Relaxed structures: Ba6PtS5

One point defect at a time was put into Ba6PtS5: S vacancy (site 3 of 3); Ba vacancy (site 2 of 2); Ba interstitial. The perfect cell has 36 atoms. Its lattice was held, and the atoms relaxed.

A neutral S vacancy (site 3 of 3) in Ba6PtS5 (C2/m), 36-atom cell, relaxed in r2SCAN:
35
Lattice="1.3099 -6.8089 7.4121 1.3099 6.8089 7.4121 -10.4829 0 7.4125" pbc="T T T"
Ba -2.601 -0.003 1.847
Ba -3.929 -2.263 5.549
Ba -0.003 0.011 5.55
Ba -0.056 -4.524 5.578
Ba -3.925 2.276 5.568
S -6.534 -2.271 7.417
S 1.292 -2.271 7.407
Pt -10.458 -0.007 7.403
Pt -2.621 -0.004 7.412
S -6.549 2.26 7.404
S 1.307 2.26 7.42
Ba -5.186 -4.524 9.246
Ba -1.313 -2.263 9.276
Ba -5.239 0.011 9.275
Ba -9.175 2.251 9.25
Ba -1.317 2.276 9.256
S -3.918 -6.797 11.12
S 0 -4.52 11.116
S -3.947 -2.284 11.121
S -7.863 -0.021 11.118
S -0.014 0.011 11.117
S -3.932 2.289 11.121
S -7.862 4.519 11.119
S 0.015 4.525 11.116
Ba -6.545 -2.25 13
Ba 1.32 -2.25 12.977
Ba -2.641 -0.003 12.977
Ba -6.55 2.251 12.987
Ba -6.52 6.766 12.997
S -1.311 -2.258 14.824
Pt -5.267 -0.007 14.834
S -1.311 2.265 14.824
Ba -7.87 4.559 16.65
Ba -3.942 -2.25 16.672
Ba -7.895 -0.043 16.652

A neutral S vacancy (site 3 of 3) in Ba6PtS5 (C2/m), 36-atom cell, relaxed in PBEsol:
35
Lattice="1.2901 -6.7064 7.3003 1.2901 6.7064 7.3003 -10.325 0 7.3007" pbc="T T T"
Ba -2.554 -0.002 1.816
Ba -0.064 -4.455 5.5
Ba -3.866 -2.223 5.463
Ba -0.009 0.015 5.468
Ba -3.863 2.239 5.489
S -6.43 -2.238 7.307
S 1.267 -2.238 7.294
Pt -10.296 -0.007 7.291
Pt -2.582 -0.005 7.3
S -6.454 2.225 7.288
S 1.29 2.225 7.312
Ba -5.099 -4.455 9.1
Ba -1.297 -2.223 9.138
Ba -5.154 0.015 9.133
Ba -9.04 2.208 9.109
Ba -1.3 2.239 9.111
S 0 -4.444 10.949
S -0.013 0.016 10.947
S 0.026 4.449 10.948
S -3.86 -6.69 10.954
S -3.899 -2.257 10.953
S -7.744 -0.033 10.951
S -3.873 2.262 10.952
S -7.744 4.446 10.951
Ba -6.445 -2.209 12.812
Ba 1.303 -2.206 12.784
Ba -2.609 -0.002 12.785
Ba -6.449 2.208 12.793
Ba -6.425 6.655 12.81
S -1.291 -2.222 14.601
Pt -5.192 -0.007 14.611
S -1.291 2.225 14.601
Ba -3.886 -2.206 16.417
Ba -7.773 -0.051 16.392
Ba -7.753 4.497 16.389

A neutral Ba vacancy (site 2 of 2) in Ba6PtS5 (C2/m), 36-atom cell, spin-polarized, relaxed in r2SCAN:
35
Lattice="1.3099 -6.8089 7.4121 1.3099 6.8089 7.4121 -10.4829 0 7.4125" pbc="T T T"
Ba -2.594 0.008 1.85
S -5.216 0.006 3.696
Ba 0.062 -4.53 5.522
Ba 0.063 0.004 5.491
Ba -3.922 -2.273 5.567
Ba 0.009 4.541 5.559
Pt -2.617 0.003 7.42
S 1.294 2.275 7.402
S 1.089 -2.26 7.454
S -6.415 2.135 7.533
Ba -9.117 -2.29 9.3
Ba -1.343 -2.306 9.307
Ba -1.305 2.282 9.268
Ba -5.228 4.501 9.286
Ba -5.193 -4.45 9.363
Ba -5.283 -0.066 9.399
S -7.955 0.161 11.005
S 0.008 -4.523 11.115
S -3.844 -2.272 11.134
S -0.036 0 11.134
S 0.009 4.525 11.105
S -3.925 2.271 11.151
Ba -6.594 2.297 12.949
Ba -6.529 -6.745 12.958
Ba -2.644 -4.506 12.99
Ba -2.595 0.014 12.992
S -1.308 -2.257 14.836
S -1.309 2.257 14.821
S -5.223 4.525 14.824
Pt -5.273 0.026 14.887
Ba -7.844 -4.46 16.562
Ba -7.978 -0.072 16.636
S -6.596 2.084 18.329
S -6.55 -2.262 18.519
Pt -7.842 0.006 22.213

A neutral Ba vacancy (site 2 of 2) in Ba6PtS5 (C2/m), 36-atom cell, spin-polarized, relaxed in PBEsol:
35
Lattice="1.2901 -6.7064 7.3003 1.2901 6.7064 7.3003 -10.325 0 7.3007" pbc="T T T"
Ba -2.565 0.008 1.829
S -5.144 -0.002 3.66
Ba 0.031 0.006 5.428
Ba 0.045 -4.469 5.455
Ba -3.871 -2.234 5.49
Ba 0.016 4.474 5.468
S -6.455 -2.236 7.302
S 1.109 -2.217 7.347
Pt -2.589 0.003 7.298
S 1.285 2.233 7.29
S -6.342 2.095 7.432
Ba -1.321 -2.246 9.133
Ba -1.293 2.233 9.113
Ba -5.176 -4.45 9.183
Ba -9.001 -2.251 9.166
Ba -5.191 -0.064 9.232
S -7.843 0.15 10.841
S 0.001 -4.447 10.948
S -3.767 -2.267 10.928
S -0.011 -0.001 10.948
S -0.005 4.449 10.944
S -7.728 4.466 10.949
S -3.866 2.248 10.962
Ba -6.448 -6.648 12.783
Ba -2.608 -4.457 12.806
Ba -2.592 0.003 12.803
Ba -6.459 2.225 12.778
S -1.28 -2.22 14.601
S -1.286 2.218 14.59
Pt -9.031 6.704 14.595
Pt -5.072 0.114 14.687
Ba -7.739 -4.398 16.322
Ba -7.755 -0.053 16.347
Ba -3.876 -2.233 16.414
S -6.547 2.081 18.121

A neutral Ba interstitial in Ba6PtS5 (C2/m), 36-atom cell, relaxed in r2SCAN:
37
Lattice="1.3099 -6.8089 7.4121 1.3099 6.8089 7.4121 -10.4829 0 7.4125" pbc="T T T"
Ba -0.042 0 2.699
Ba -7.834 0 5.61
Ba -0.064 0 5.958
Pt -2.652 0 7.478
Ba -5.268 0 9.242
Ba -1.312 -2.312 9.277
Ba -1.312 2.312 9.277
S -3.944 -2.288 11.085
S -7.785 0 11.15
S -0.017 0 11.101
S -3.944 2.288 11.085
S -7.812 -4.574 11.176
S -0.025 -4.44 11.2
S -0.025 4.44 11.2
S -7.812 4.574 11.176
Ba -6.533 -2.246 12.945
Ba -2.67 0 12.882
Ba -6.533 2.246 12.945
Ba -2.63 -4.546 12.951
Ba 1.315 -2.245 12.993
Ba 1.315 2.245 12.993
Ba -2.63 4.546 12.951
S -5.17 -4.487 14.79
S -1.393 -2.291 14.764
S -9.142 -2.231 14.85
Pt -5.245 0 14.846
S -9.142 2.231 14.85
S -1.393 2.291 14.764
S -5.17 4.487 14.79
Ba -0.443 0 16.478
Ba -7.623 -4.204 16.558
Ba -7.623 4.204 16.558
Ba -3.932 -2.267 16.679
Ba -3.932 2.267 16.679
Ba -7.841 0 16.752
S -2.676 0 18.539
Pt -7.841 0 22.193

A neutral Ba interstitial in Ba6PtS5 (C2/m), 36-atom cell, relaxed in PBEsol:
37
Lattice="1.2901 -6.7064 7.3003 1.2901 6.7064 7.3003 -10.325 0 7.3007" pbc="T T T"
Ba -0.042 0 2.678
Ba -7.715 0 5.526
Ba -0.064 0 5.871
Pt -2.619 0 7.37
Ba -1.295 -2.275 9.13
Ba -5.185 0 9.105
Ba -1.295 2.275 9.13
S -3.885 -2.261 10.919
S -0.019 0 10.933
S -3.885 2.261 10.919
S -7.693 -4.504 11.014
S -0.025 -4.367 11.029
S -7.667 0 10.977
S -0.025 4.367 11.029
S -7.693 4.504 11.014
Ba -2.637 0 12.69
Ba -2.589 -4.485 12.755
Ba -6.434 -2.21 12.754
Ba 1.296 -2.212 12.791
Ba -6.434 2.21 12.754
Ba 1.296 2.212 12.791
Ba -2.589 4.485 12.755
S -1.368 -2.256 14.535
S -1.368 2.256 14.535
S -5.094 -4.424 14.566
S -9.006 -2.204 14.626
Pt -5.167 0 14.622
S -9.006 2.204 14.626
S -5.094 4.424 14.566
Ba -0.428 0 16.232
Ba -7.509 -4.148 16.319
Ba -7.509 4.148 16.319
Ba -3.874 -2.23 16.422
Ba -3.874 2.23 16.422
Ba -7.72 0 16.495
S -2.639 0 18.259
Pt -7.722 0 21.842
